Relaxed structures from a DFT study of W on Zr's site in ZrO2 (P21/c)

They can include metastable forms and reference structures, such as a clean host or a free molecule. Learned potentials proposed many of the starting structures, and made any amorphous part.

A periodic cell (O48WZr23, charge +2), relaxed in r2SCAN:
72
Lattice="6.0144 -5.2253 -5.2696 6.0144 5.2253 -5.2696 3.4302 0 10.5104" pbc="T T T"
O 8.563 0.894 -7.099
Zr 10.246 -0.252 -6.787
Zr 7.322 -2.812 -6.403
Zr 7.375 2.377 -6.382
O 9.062 -1.769 -6.041
O 10.911 1.289 -5.427
O 6.253 -1.271 -5.158
O 11.4 -1.271 -5.164
O 6.333 4.089 -5.025
O 8.107 1.739 -4.452
O 8.039 -3.616 -4.38
Zr 9.829 2.81 -4.201
Zr 9.882 -2.385 -4.144
Zr 12.084 0.224 -3.768
Zr 6.918 0.215 -3.738
O 8.631 -0.922 -3.456
O 5.442 -3.954 -2.854
O 10.502 1.336 -2.786
O 5.349 1.365 -2.736
O 5.794 -1.364 -2.526
O 10.997 -1.349 -2.541
O 5.89 3.953 -2.541
O 7.603 -4.411 -1.92
O 12.833 0.893 -1.854
O 2.508 0.893 -1.796
O 7.675 0.862 -1.831
Zr 9.41 -0.22 -1.55
Zr 14.542 -0.202 -1.565
Zr 4.239 -0.202 -1.525
Zr 6.486 -2.801 -1.111
Zr 6.51 2.394 -1.113
O 8.225 -1.762 -0.848
O 3.064 -1.729 -0.807
O 8.227 3.495 -0.842
O 4.902 1.275 -0.108
O 10.068 1.272 -0.144
O 5.399 -1.273 0.105
O 10.548 -1.268 0.089
O 7.258 -3.511 0.754
O 7.239 1.741 0.795
O 12.405 1.725 0.774
Zr 8.968 -2.387 1.081
Zr 8.976 2.828 1.094
W 0.917 0.244 1.521
Zr 6.054 0.223 1.513
Zr 11.211 0.218 1.493
O 7.773 -0.884 1.805
O 12.934 -0.899 1.834
O 2.467 -0.824 1.764
O 7.791 4.351 1.804
O 9.618 -3.866 2.512
O 4.454 1.34 2.517
O 9.648 1.336 2.49
O 4.857 -1.337 2.714
O 10.119 -1.341 2.724
O 10.106 3.883 2.769
O 6.801 0.876 3.43
Zr 8.54 -0.202 3.713
Zr 3.393 -0.206 3.758
Zr 5.609 -2.828 4.138
Zr 5.642 2.398 4.16
O 7.355 -1.738 4.427
O 7.42 3.48 4.456
O 4.053 1.265 5.139
O 9.218 1.301 5.131
O 9.259 -3.99 5.188
O 4.535 -1.266 5.378
O 6.379 1.753 6.08
Zr 8.083 -2.366 6.328
Zr 8.111 2.832 6.373
Zr 5.189 0.224 6.794
O 6.914 -0.863 7.069

A periodic cell (O48WZr23, atomic moments summing to 1.9 μB), relaxed in r2SCAN:
72
Lattice="6.0144 -5.2253 -5.2696 6.0144 5.2253 -5.2696 3.4302 0 10.5104" pbc="T T T"
O 8.531 0.872 -7.078
Zr 10.264 -0.219 -6.796
Zr 7.354 -2.853 -6.352
Zr 7.347 2.4 -6.372
O 9.073 -1.756 -6.081
O 10.917 1.277 -5.391
O 11.402 -1.27 -5.168
O 6.253 -1.274 -5.147
O 6.304 3.979 -5.144
O 8.096 1.739 -4.454
O 8.083 -3.51 -4.437
Zr 9.805 -2.411 -4.167
Zr 9.81 2.847 -4.176
Zr 12.064 0.216 -3.754
Zr 6.916 0.223 -3.743
O 8.648 -0.866 -3.458
O 5.331 -3.907 -2.753
O 5.348 1.368 -2.751
O 10.5 1.35 -2.764
O 5.819 -1.346 -2.521
O 10.978 -1.346 -2.528
O 5.87 3.921 -2.543
O 7.64 -4.355 -1.915
O 2.527 0.873 -1.826
O 7.671 0.876 -1.824
O 12.838 0.886 -1.843
Zr 4.251 -0.214 -1.531
Zr 9.402 -0.218 -1.542
Zr 14.567 -0.218 -1.549
Zr 6.478 -2.827 -1.116
Zr 6.489 2.403 -1.115
O 3.079 -1.749 -0.83
O 8.22 -1.746 -0.833
O 8.216 3.506 -0.832
O 4.918 1.269 -0.124
O 10.065 1.271 -0.135
O 5.401 -1.268 0.109
O 10.546 -1.27 0.103
O 7.259 -3.518 0.769
O 7.248 1.737 0.795
O 12.39 1.737 0.795
Zr 8.973 -2.394 1.09
Zr 8.977 2.84 1.085
Zr 6.058 0.226 1.51
Zr 11.208 0.217 1.516
W 0.873 0.224 1.56
O 2.56 -0.853 1.772
O 7.775 -0.89 1.805
O 12.932 -0.883 1.813
O 7.781 4.341 1.81
O 9.632 -3.883 2.512
O 4.479 1.342 2.509
O 9.632 1.345 2.496
O 4.919 -1.335 2.731
O 10.113 -1.348 2.737
O 10.118 3.882 2.724
O 6.812 0.877 3.429
Zr 3.385 -0.208 3.712
Zr 8.546 -0.223 3.723
Zr 5.622 -2.834 4.148
Zr 5.634 2.395 4.15
O 7.362 -1.748 4.432
O 7.373 3.496 4.44
O 4.047 1.268 5.13
O 9.203 1.275 5.126
O 9.219 -3.996 5.195
O 4.536 -1.262 5.361
O 6.389 1.748 6.061
Zr 8.134 2.867 6.35
Zr 8.117 -2.399 6.355
Zr 5.207 0.226 6.773
O 6.931 -0.872 7.056

A periodic cell (O48WZr23, charge -2), relaxed in r2SCAN:
72
Lattice="6.0144 -5.2253 -5.2696 6.0144 5.2253 -5.2696 3.4302 0 10.5104" pbc="T T T"
O 8.504 0.829 -7.041
Zr 10.304 -0.223 -6.811
Zr 7.342 2.407 -6.382
Zr 7.379 -2.878 -6.341
O 9.079 -1.755 -6.072
O 10.924 1.276 -5.349
O 6.28 -1.263 -5.154
O 11.426 -1.266 -5.16
O 6.417 3.949 -5.243
O 8.08 -3.476 -4.444
O 8.085 1.76 -4.441
Zr 4.745 -2.437 -4.156
Zr 9.774 -2.414 -4.183
Zr 9.791 2.882 -4.173
Zr 4.797 2.958 -4.183
W 6.765 -4.985 -3.708
Zr 6.92 0.23 -3.748
Zr 12.057 0.226 -3.75
O 8.672 -0.83 -3.459
O 5.361 1.354 -2.754
O 10.501 1.371 -2.751
O 5.172 -3.874 -2.669
O 5.86 -1.331 -2.522
O 10.992 -1.324 -2.51
O 5.919 3.86 -2.539
O 7.583 -4.367 -1.895
O 12.855 0.915 -1.859
O 2.551 0.859 -1.845
O 7.682 0.878 -1.817
Zr 14.603 -0.202 -1.561
Zr 4.271 -0.224 -1.549
Zr 9.405 -0.208 -1.538
Zr 6.47 -2.838 -1.119
Zr 6.48 2.403 -1.12
O 3.117 -1.776 -0.856
O 8.228 -1.741 -0.834
O 8.215 3.516 -0.825
O 4.923 1.268 -0.129
O 10.068 1.284 -0.138
O 5.416 -1.256 0.108
O 10.548 -1.257 0.114
O 7.276 -3.521 0.771
O 7.262 1.729 0.794
O 12.391 1.734 0.791
Zr 8.981 -2.392 1.088
Zr 8.988 2.855 1.072
Zr 6.058 0.241 1.513
Zr 11.232 0.22 1.549
O 7.767 -0.898 1.808
O 2.562 -0.827 1.761
O 7.781 4.34 1.812
O 12.897 -0.903 1.856
O 9.666 -3.894 2.477
O 4.487 1.359 2.51
O 9.622 1.353 2.493
O 10.094 -1.36 2.739
O 4.925 -1.317 2.728
O 10.141 3.884 2.673
O 6.829 0.904 3.417
Zr 3.347 -0.19 3.672
Zr 8.556 -0.227 3.729
Zr 5.632 -2.822 4.154
Zr 5.654 2.412 4.162
O 7.349 -1.714 4.439
O 7.378 3.55 4.446
O 9.156 -3.925 5.111
O 4.056 1.284 5.11
O 9.199 1.263 5.127
O 4.541 -1.244 5.339
O 6.412 1.777 6.049
Zr 5.258 0.24 6.74
O 6.968 -0.868 7.036

A periodic cell (O48WZr23, charge -1, atomic moments summing to 1 μB), relaxed in r2SCAN:
72
Lattice="6.0144 -5.2253 -5.2696 6.0144 5.2253 -5.2696 3.4302 0 10.5104" pbc="T T T"
O 8.502 0.842 -7.051
Zr 10.289 -0.219 -6.801
Zr 7.371 -2.859 -6.352
Zr 7.347 2.402 -6.366
O 9.086 -1.767 -6.089
O 10.915 1.271 -5.36
O 11.42 -1.269 -5.164
O 6.311 3.967 -5.161
O 6.272 -1.274 -5.148
O 8.107 -3.492 -4.448
O 8.08 1.757 -4.435
Zr 9.798 -2.413 -4.18
Zr 9.803 2.864 -4.165
W 6.854 -4.968 -3.686
Zr 6.923 0.221 -3.743
Zr 12.06 0.219 -3.747
O 8.669 -0.843 -3.466
O 5.351 1.359 -2.754
O 5.218 -3.891 -2.692
O 10.501 1.358 -2.746
O 5.831 -1.335 -2.518
O 10.986 -1.34 -2.516
O 5.885 3.887 -2.545
O 7.61 -4.38 -1.882
O 2.53 0.854 -1.83
O 7.672 0.864 -1.813
O 12.846 0.889 -1.84
Zr 4.256 -0.224 -1.53
Zr 9.404 -0.221 -1.538
Zr 14.581 -0.218 -1.543
Zr 6.466 -2.84 -1.123
Zr 6.486 2.402 -1.12
O 3.093 -1.767 -0.837
O 8.23 -1.763 -0.843
O 8.219 3.502 -0.829
O 4.929 1.264 -0.129
O 10.069 1.268 -0.128
O 5.414 -1.269 0.108
O 10.547 -1.271 0.111
O 7.262 -3.52 0.776
O 7.252 1.735 0.801
O 12.398 1.728 0.799
Zr 8.972 -2.402 1.088
Zr 8.977 2.842 1.085
Zr 6.056 0.228 1.512
Zr 11.216 0.217 1.532
O 7.777 -0.891 1.801
O 12.935 -0.887 1.814
O 2.589 -0.833 1.767
O 7.784 4.339 1.813
O 9.643 -3.891 2.499
O 4.483 1.348 2.514
O 9.625 1.347 2.497
O 10.109 -1.355 2.736
O 4.94 -1.332 2.739
O 10.127 3.878 2.715
O 6.816 0.877 3.432
Zr 3.376 -0.211 3.694
Zr 8.549 -0.231 3.724
Zr 5.632 -2.837 4.158
Zr 5.639 2.397 4.155
O 7.368 -1.747 4.434
O 7.37 3.503 4.443
O 4.052 1.263 5.126
O 9.2 1.263 5.127
O 9.216 -3.981 5.162
O 4.539 -1.264 5.358
O 6.391 1.751 6.064
Zr 8.153 -2.422 6.361
Zr 8.155 2.877 6.351
Zr 5.225 0.219 6.766
O 6.948 -0.877 7.047

A periodic cell (O48WZr23, charge +1, atomic moments summing to 0.9 μB), relaxed in r2SCAN:
72
Lattice="6.0144 -5.2253 -5.2696 6.0144 5.2253 -5.2696 3.4302 0 10.5104" pbc="T T T"
O 8.558 0.895 -7.1
Zr 10.259 -0.237 -6.792
Zr 7.336 -2.827 -6.39
Zr 7.363 2.389 -6.373
O 9.067 -1.759 -6.051
O 10.923 1.278 -5.41
O 6.252 -1.273 -5.154
O 11.401 -1.278 -5.156
O 6.35 4.016 -5.08
O 8.12 1.702 -4.467
O 8.043 -3.572 -4.42
Zr 9.811 2.831 -4.182
Zr 9.856 -2.393 -4.15
Zr 12.081 0.221 -3.759
Zr 6.916 0.214 -3.741
O 8.63 -0.921 -3.445
O 5.408 -3.934 -2.804
O 10.504 1.339 -2.775
O 5.354 1.364 -2.746
O 5.805 -1.36 -2.52
O 10.989 -1.351 -2.534
O 5.869 3.931 -2.53
O 7.625 -4.39 -1.914
O 2.524 0.889 -1.813
O 7.679 0.871 -1.831
O 12.842 0.89 -1.849
Zr 4.247 -0.211 -1.529
Zr 9.41 -0.223 -1.543
Zr 14.565 -0.212 -1.549
Zr 6.483 -2.815 -1.11
Zr 6.499 2.394 -1.112
O 8.225 -1.753 -0.835
O 3.074 -1.736 -0.812
O 8.221 3.5 -0.827
O 4.904 1.269 -0.113
O 10.069 1.27 -0.138
O 5.4 -1.275 0.112
O 10.55 -1.27 0.097
O 7.265 -3.517 0.763
O 7.245 1.735 0.796
O 12.403 1.728 0.78
Zr 8.973 -2.39 1.085
Zr 8.978 2.834 1.096
W 0.912 0.25 1.544
Zr 6.058 0.222 1.512
Zr 11.213 0.219 1.506
O 2.499 -0.881 1.786
O 7.774 -0.89 1.808
O 12.93 -0.896 1.827
O 7.788 4.343 1.813
O 9.63 -3.874 2.51
O 4.467 1.338 2.513
O 9.642 1.34 2.496
O 4.891 -1.337 2.727
O 10.116 -1.34 2.73
O 10.115 3.883 2.749
O 6.809 0.878 3.429
Zr 3.394 -0.215 3.738
Zr 8.545 -0.209 3.719
Zr 5.619 -2.835 4.143
Zr 5.644 2.396 4.162
O 7.36 -1.742 4.431
O 7.403 3.493 4.452
O 4.055 1.265 5.134
O 9.212 1.288 5.13
O 9.247 -3.992 5.187
O 4.537 -1.267 5.372
O 6.393 1.748 6.069
Zr 8.099 -2.388 6.34
Zr 8.137 2.861 6.364
Zr 5.204 0.227 6.781
O 6.921 -0.875 7.066

A periodic cell (O96WZr47, charge +2), relaxed in r2SCAN:
144
Lattice="-4.2916 10.4506 -5.2504 -4.2916 -10.4506 -5.2504 -6.8758 0 10.5295" pbc="T T T"
W -7.676 0.248 -8.977
O -9.153 1.274 -8.088
O -8.706 -1.266 -7.776
O -6.998 0.813 -7.146
O -6.934 -4.351 -7.044
Zr -10.366 -0.235 -6.751
Zr -8.107 -2.817 -6.331
Zr -8.114 2.423 -6.33
O -6.373 -1.731 -6.074
O -6.374 3.465 -6.071
O -4.537 -3.961 -5.358
O -9.682 1.279 -5.392
O -4.553 1.265 -5.363
O -4.476 -9.218 -5.303
O -4.524 6.533 -5.35
O -9.208 -1.267 -5.128
O -7.343 1.721 -4.456
O -7.36 -3.474 -4.426
O -7.351 6.979 -4.407
Zr -5.657 -7.594 -4.157
Zr -10.783 -2.392 -4.123
Zr -5.625 -2.399 -4.131
Zr -5.63 2.84 -4.13
Zr -5.633 8.065 -4.115
Zr -8.555 -4.997 -3.711
Zr -3.394 -5.012 -3.718
Zr -8.538 0.215 -3.717
Zr -3.395 0.22 -3.718
Zr -8.551 5.448 -3.701
Zr -3.397 5.45 -3.709
O -6.816 -6.083 -3.436
O -11.976 -0.868 -3.413
O -6.803 -0.871 -3.431
O -6.815 4.358 -3.431
O -10.125 -3.877 -2.712
O -4.957 -3.884 -2.723
O -10.116 1.343 -2.734
O -4.961 1.352 -2.726
O -4.965 6.607 -2.711
O -4.514 -6.6 -2.499
O -9.636 -1.34 -2.496
O -4.473 -1.345 -2.492
O -9.646 3.883 -2.485
O -4.485 3.897 -2.497
O -2.635 -4.361 -1.794
O -7.795 -4.346 -1.791
O -12.954 0.887 -1.766
O -7.786 0.878 -1.801
O -2.635 0.879 -1.799
O -7.798 6.101 -1.786
Zr -6.07 -5.434 -1.504
Zr -11.21 -0.208 -1.51
Zr -6.058 -0.218 -1.505
Zr -6.067 5.013 -1.498
Zr -8.972 -2.821 -1.082
Zr -3.81 -2.827 -1.08
Zr -8.97 2.392 -1.089
Zr -3.835 2.402 -1.089
Zr -8.99 7.619 -1.078
O -7.252 -6.953 -0.791
O -2.022 -1.754 -0.793
O -12.397 -1.732 -0.782
O -7.242 -1.735 -0.794
O -7.247 3.488 -0.796
O -2.076 3.473 -0.815
O -7.248 8.714 -0.796
O -5.383 -3.952 -0.096
O -10.571 -3.934 -0.08
O -10.567 1.277 -0.088
O -5.396 1.271 -0.094
O -10.558 6.489 -0.089
O -5.399 6.498 -0.092
O -10.076 -6.48 0.135
O -4.908 -6.495 0.129
O -10.076 -1.259 0.139
O -4.904 -1.269 0.135
O -10.079 3.956 0.148
O -4.915 3.957 0.133
O -8.226 -8.714 0.839
O -8.223 -3.486 0.838
O -8.234 1.744 0.84
O -3.058 1.73 0.822
O -8.228 6.976 0.843
O -13.382 -3.458 0.864
O -13.444 1.61 0.926
Zr -6.496 -7.618 1.119
Zr -11.64 -2.417 1.102
Zr -6.492 -2.391 1.125
Zr -6.494 2.832 1.125
Zr -11.597 2.85 1.15
Zr -9.403 -5.001 1.547
Zr -9.408 0.222 1.544
Zr -4.26 0.221 1.546
Zr -9.4 5.455 1.545
O -7.693 -0.878 1.839
O -2.519 -0.878 1.841
O -12.998 -0.812 1.79
O -7.675 4.36 1.834
O -7.689 -6.113 1.852
O -12.849 4.306 1.86
O -10.982 -3.88 2.537
O -5.842 -3.883 2.538
O -11.02 1.341 2.537
O -5.83 1.342 2.537
O -10.985 6.561 2.541
O -10.606 -1.335 2.745
O -10.505 -6.572 2.762
O -5.355 -1.34 2.768
O -10.497 3.879 2.764
O -5.348 3.884 2.76
O -10.513 9.107 2.809
O -3.474 0.898 3.448
O -8.669 -4.366 3.481
O -8.685 0.861 3.472
O -8.656 6.107 3.473
Zr -6.917 5.008 3.748
Zr -6.936 -5.452 3.758
Zr -12.078 -5.434 3.755
Zr -12.071 -0.207 3.787
Zr -6.934 -0.217 3.757
Zr -12.068 5.019 3.765
Zr -9.86 -8.036 4.143
Zr -9.847 -2.832 4.179
Zr -9.837 2.398 4.183
Zr -4.689 2.397 4.172
Zr -9.818 7.609 4.173
O -8.132 -6.996 4.513
O -8.123 -1.744 4.463
O -8.111 3.486 4.455
O -6.269 1.271 5.166
O -10.925 -6.508 5.4
O -10.929 -1.265 5.398
O -5.794 -1.268 5.404
O -10.943 3.973 5.399
O -10.851 9.321 5.523
O -9.09 -3.496 6.099
O -9.102 1.751 6.099
Zr -7.36 -2.401 6.386
Zr -7.364 2.838 6.369
Zr -5.12 0.221 6.804
O -8.536 -0.869 7.094
O -8.537 4.371 7.083
O -6.707 1.354 7.802
Zr -7.799 -0.203 8.996

A periodic cell (O96WZr47, atomic moments summing to 1.9 μB), relaxed in r2SCAN:
144
Lattice="-4.2916 10.4506 -5.2504 -4.2916 -10.4506 -5.2504 -6.8758 0 10.5295" pbc="T T T"
W -7.71 0.221 -8.943
O -8.733 -1.316 -7.779
O -6.925 -4.355 -7.052
O -6.948 0.876 -7.138
Zr -10.344 -0.217 -6.769
Zr -8.113 2.401 -6.355
Zr -8.103 -2.826 -6.349
O -6.38 -1.726 -6.069
O -6.373 3.477 -6.074
O -4.535 -3.958 -5.366
O -9.685 1.275 -5.362
O -4.542 1.264 -5.375
O -4.531 6.501 -5.365
O -4.516 -9.218 -5.299
O -9.202 -1.268 -5.136
O -7.341 1.719 -4.46
O -7.353 -3.48 -4.43
O -7.347 6.97 -4.426
Zr -5.618 -7.623 -4.138
Zr -10.78 -2.395 -4.139
Zr -5.621 -2.39 -4.145
Zr -5.622 2.83 -4.149
Zr -5.606 8.081 -4.144
Zr -8.539 -5.003 -3.716
Zr -3.388 -5.004 -3.726
Zr -8.541 0.219 -3.721
Zr -3.384 0.216 -3.724
Zr -3.39 5.446 -3.724
Zr -8.535 5.451 -3.719
O -6.806 -6.093 -3.437
O -11.96 -0.869 -3.432
O -6.807 -0.871 -3.435
O -6.806 4.35 -3.438
O -4.971 -9.122 -2.736
O -10.117 -3.88 -2.725
O -4.962 -3.879 -2.734
O -10.112 1.347 -2.729
O -4.957 1.345 -2.736
O -4.959 6.589 -2.731
O -4.484 -6.573 -2.504
O -9.632 -1.343 -2.501
O -4.477 -1.344 -2.503
O -9.636 3.884 -2.497
O -4.48 3.885 -2.504
O -7.789 -4.35 -1.796
O -2.635 -4.353 -1.804
O -12.934 0.871 -1.794
O -7.784 0.879 -1.805
O -2.628 0.869 -1.797
O -7.789 6.095 -1.797
Zr -6.058 -5.439 -1.515
Zr -11.207 -0.218 -1.507
Zr -6.056 -0.218 -1.515
Zr -6.054 5.008 -1.514
Zr -8.976 -2.829 -1.084
Zr -3.813 -2.831 -1.09
Zr -8.972 2.399 -1.088
Zr -3.816 2.392 -1.094
Zr -8.973 7.619 -1.087
O -7.24 -6.963 -0.806
O -12.381 -1.755 -0.808
O -7.241 -1.738 -0.803
O -2.069 -1.74 -0.809
O -7.238 3.489 -0.803
O -2.073 3.469 -0.815
O -7.238 8.705 -0.809
O -10.552 -3.953 -0.092
O -5.389 -3.953 -0.104
O -10.54 1.269 -0.099
O -5.394 1.27 -0.106
O -10.551 6.494 -0.098
O -5.39 6.495 -0.107
O -10.069 -6.491 0.138
O -4.907 -6.492 0.12
O -10.065 -1.265 0.135
O -4.91 -1.267 0.126
O -10.071 3.956 0.133
O -4.908 3.959 0.125
O -8.221 -8.705 0.835
O -13.372 -3.494 0.839
O -8.22 -3.485 0.835
O -8.216 1.742 0.832
O -3.069 1.744 0.83
O -8.221 6.965 0.833
O -13.382 1.72 0.853
Zr -6.486 -7.615 1.114
Zr -11.662 -2.382 1.12
Zr -6.488 -2.393 1.116
Zr -11.664 2.815 1.128
Zr -6.485 2.834 1.116
Zr -9.409 -5.004 1.548
Zr -9.403 0.223 1.539
Zr -4.251 0.222 1.538
Zr -9.408 5.441 1.542
O -7.672 -6.095 1.828
O -12.886 -0.857 1.803
O -7.675 -0.872 1.827
O -2.522 -0.875 1.824
O -12.823 4.364 1.833
O -7.672 4.354 1.825
O -10.981 -3.876 2.535
O -5.824 -3.88 2.524
O -10.98 1.342 2.534
O -5.827 1.346 2.529
O -10.981 6.571 2.533
O -10.495 -6.574 2.77
O -10.537 -1.334 2.756
O -5.347 -1.342 2.755
O -10.499 3.878 2.765
O -5.343 3.884 2.756
O -10.497 9.106 2.763
O -8.657 -4.355 3.47
O -8.655 0.87 3.464
O -3.497 0.875 3.459
O -8.656 6.092 3.464
Zr -6.921 -5.446 3.747
Zr -12.076 -0.211 3.738
Zr -6.921 -0.217 3.748
Zr -6.921 5.009 3.747
Zr -12.066 -5.45 3.756
Zr -12.068 5.01 3.754
Zr -9.828 -8.078 4.198
Zr -9.843 -2.828 4.172
Zr -9.834 2.395 4.174
Zr -4.683 2.397 4.168
Zr -9.834 7.624 4.173
O -8.109 -6.975 4.46
O -8.109 -1.74 4.452
O -8.101 3.482 4.458
O -6.26 1.27 5.164
O -10.927 -6.498 5.401
O -10.927 -1.265 5.39
O -5.777 -1.268 5.384
O -10.928 3.959 5.395
O -10.889 9.199 5.402
O -9.088 -3.478 6.093
O -9.087 1.744 6.098
Zr -7.351 -2.393 6.374
Zr -7.349 2.832 6.384
Zr -5.112 0.221 6.797
O -8.53 -0.873 7.091
O -8.533 4.354 7.087
O -6.694 1.342 7.811
Zr -7.767 -0.22 9.017

A periodic cell (O96WZr47, charge -2), relaxed in r2SCAN:
144
Lattice="-4.2916 10.4506 -5.2504 -4.2916 -10.4506 -5.2504 -6.8758 0 10.5295" pbc="T T T"
W -7.823 0.24 -8.949
O -8.697 -1.37 -7.773
O -6.907 -4.364 -7.065
O -7.007 0.85 -7.128
Zr -10.315 -0.234 -6.782
Zr -8.104 -2.845 -6.364
Zr -8.122 2.386 -6.371
O -6.382 -1.732 -6.063
O -6.364 3.47 -6.084
O -4.589 -9.155 -5.37
O -4.529 -3.959 -5.371
O -4.541 1.259 -5.387
O -4.521 6.477 -5.373
O -9.686 1.265 -5.327
O -9.191 -1.279 -5.129
O -7.336 1.718 -4.455
O -7.342 -3.494 -4.431
O -7.322 6.987 -4.43
Zr -5.614 -2.392 -4.153
Zr -5.615 2.82 -4.16
Zr -5.525 8.158 -4.163
Zr -5.56 -7.665 -4.133
Zr -10.771 -2.406 -4.145
Zr -8.513 -5.022 -3.72
Zr -3.378 -5.007 -3.734
Zr -8.537 0.218 -3.725
Zr -3.379 0.208 -3.733
Zr -3.386 5.442 -3.731
Zr -8.503 5.472 -3.737
O -6.783 -6.101 -3.437
O -11.94 -0.875 -3.442
O -6.801 -0.877 -3.436
O -6.795 4.343 -3.448
O -5.128 -9.116 -2.651
O -10.102 -3.891 -2.728
O -4.949 -3.875 -2.738
O -10.102 1.345 -2.725
O -4.953 1.335 -2.746
O -4.949 6.566 -2.744
O -4.447 -6.554 -2.51
O -9.62 -1.352 -2.501
O -4.467 -1.345 -2.507
O -9.621 3.882 -2.511
O -4.469 3.867 -2.51
O -7.776 -4.357 -1.796
O -2.616 -4.341 -1.812
O -12.907 0.856 -1.82
O -7.776 0.874 -1.806
O -2.617 0.869 -1.818
O -7.775 6.087 -1.802
Zr -6.038 -5.451 -1.529
Zr -11.196 -0.231 -1.51
Zr -6.044 -0.221 -1.519
Zr -6.033 5.007 -1.53
Zr -8.973 -2.842 -1.085
Zr -3.786 -2.826 -1.078
Zr -8.968 2.4 -1.091
Zr -3.791 2.379 -1.091
Zr -8.955 7.616 -1.093
O -7.23 -6.969 -0.808
O -12.349 -1.781 -0.831
O -7.236 -1.744 -0.809
O -2.067 -1.702 -0.802
O -7.224 3.481 -0.817
O -2.075 3.481 -0.812
O -7.241 8.69 -0.787
O -10.538 -3.966 -0.096
O -5.378 -3.952 -0.115
O -10.527 1.26 -0.108
O -5.392 1.268 -0.115
O -10.542 6.494 -0.108
O -5.387 6.484 -0.107
O -10.062 -6.499 0.133
O -4.9 -6.486 0.116
O -10.049 -1.273 0.133
O -4.907 -1.266 0.122
O -10.053 3.956 0.119
O -4.897 3.953 0.118
O -8.215 -8.696 0.837
O -13.361 -3.512 0.829
O -8.21 -3.49 0.832
O -13.374 1.741 0.834
O -8.209 1.739 0.827
O -3.063 1.727 0.825
O -8.218 6.952 0.834
Zr -6.472 -7.616 1.11
Zr -11.68 -2.358 1.121
Zr -6.477 -2.396 1.11
Zr -11.686 2.802 1.103
Zr -6.472 2.828 1.105
Zr -9.41 -5.009 1.547
Zr -9.408 0.223 1.534
Zr -9.403 5.427 1.537
Zr -4.233 0.212 1.55
O -7.661 -6.089 1.816
O -7.675 -0.874 1.815
O -12.896 -0.85 1.789
O -7.659 4.342 1.814
O -12.805 4.38 1.822
O -2.564 -0.91 1.874
O -10.975 -3.872 2.529
O -5.808 -3.886 2.512
O -10.984 1.343 2.526
O -5.831 1.343 2.521
O -10.974 6.567 2.519
O -5.33 3.873 2.75
O -10.472 9.101 2.72
O -10.481 -6.585 2.762
O -5.361 -1.356 2.752
O -10.527 -1.332 2.751
O -10.49 3.874 2.763
O -8.647 -4.35 3.463
O -3.527 0.837 3.49
O -8.649 0.865 3.454
O -8.64 6.07 3.451
Zr -6.907 -5.45 3.736
Zr -12.118 -0.21 3.697
Zr -6.911 -0.221 3.735
Zr -6.914 5.002 3.739
Zr -12.054 -5.467 3.755
Zr -12.063 5 3.751
Zr -9.807 -8.112 4.206
Zr -9.846 -2.827 4.164
Zr -9.836 2.387 4.162
Zr -4.668 2.385 4.162
Zr -9.836 7.618 4.161
O -8.089 -6.972 4.436
O -8.106 -1.737 4.441
O -8.091 3.468 4.45
O -6.252 1.263 5.154
O -10.782 9.151 5.315
O -10.901 -6.493 5.389
O -10.926 -1.269 5.379
O -5.769 -1.273 5.366
O -10.913 3.942 5.392
O -9.083 -3.471 6.083
O -9.077 1.733 6.085
Zr -7.343 -2.393 6.363
Zr -7.335 2.825 6.38
Zr -5.091 0.212 6.778
O -8.523 -0.877 7.083
O -8.523 4.338 7.082
O -6.664 1.327 7.783
Zr -7.734 -0.216 9.015
